Crystal record: SrMg3C8 (Cm)

This crystal was derived from CaC2 (C2/m) by replacing Ca by Mg, then replacing 25% of the Mg by Sr in an ordered pattern.

Method
We optimised the atoms and lattice with plane-wave HSE06 in VASP, keeping the symmetry. For comparison we relaxed it with r2SCAN (VASP).

Computing times, on virtual CPUs of a shared Intel Xeon server
Method | k-points | One run
HSE06 (VASP) | 4×2×4 | 7.7 min on 4 CPUs
r2SCAN (VASP) | 7×4×7 | 4.4 min on 1 CPU
r2SCAN+D4 (VASP) | 7×4×7 | 6.1 min on 1 CPU
HSE12s (VASP) | 4×2×4 | 2.6 min on 8 CPUs
RPA@r2SCAN (VASP) | n/a | 2.1 h on 16 CPUs
One run is the wall time to compute the 12-atom cell from scratch, at fixed geometry with those k-points, plus any analysis of its bands, orbitals and charges, which differs between methods. Semilocal runs correct the energies, forces and stresses of HSE06 (VASP) for a coarse k-mesh, and a single run's time leaves them out. The RPA's time for a cell covers about twenty starts of its program, on the primitive cell and several k-meshes, which count as one run.

A machine-learned potential finds that this structure, once disturbed, distorts and gains at least 21 meV per atom. The formation energy's elemental references include diamond-cubic C. The HSE06 k-mesh is coarse, which can put its gap about 0.1 eV off.

Structure
data_SrMg3C8
_symmetry_space_group_name_H-M 'Cm'
_symmetry_Int_Tables_number 8
_cell_length_a 13.792
_cell_length_b 3.614
_cell_length_c 6.879
_cell_angle_alpha 90
_cell_angle_beta 103.01
_cell_angle_gamma 90
loop_
_atom_site_label
_atom_site_fract_x
_atom_site_fract_y
_atom_site_fract_z
C1 0.2858 0 0.2256
C2 0.7974 0 0.6902
C3 0.2191 0 0.3222
C4 0.7363 0 0.7988
C5 0.0301 0 0.5459
C6 0.5164 0 0.0932
C7 0.464 0 0.9195
C8 0.9625 0 0.3913
Sr1 0.1228 0 0.9195
Mg1 0.6173 0 0.4065
Mg2 0.3791 0 0.5947
Mg3 0.8691 0 0.0927

Stability
At 0 K, the machine-learned potential PET-OMat-S finds it unstable, with imaginary vibration at the zone centre (down to 82i cm⁻¹). In HSE06 it is unstable against its elements. The RPA's numerical error is about 5 meV per atom in a crystal with a clear gap and 15 in one without, or at times three times that, so it doesn't resolve smaller differences. In RPA@r2SCAN (VASP), at the HSE06 geometry, this crystal's formation energy from the elements is 0.172 eV/atom.

Properties
Band gap (eV): HSE06 gives 3.56, r2SCAN gives 2.72
Formation energy (eV/atom): HSE06 gives 0.363, r2SCAN gives 0.208
Volume per atom (Å³): HSE06 gives 13.92, r2SCAN gives 13.91
Harmonic-mean electron mass (m_e): r2SCAN gives 0.530

In HSE06 the gap is indirect; the valence edge is mainly C p; the conduction edge is mainly C p and Sr d.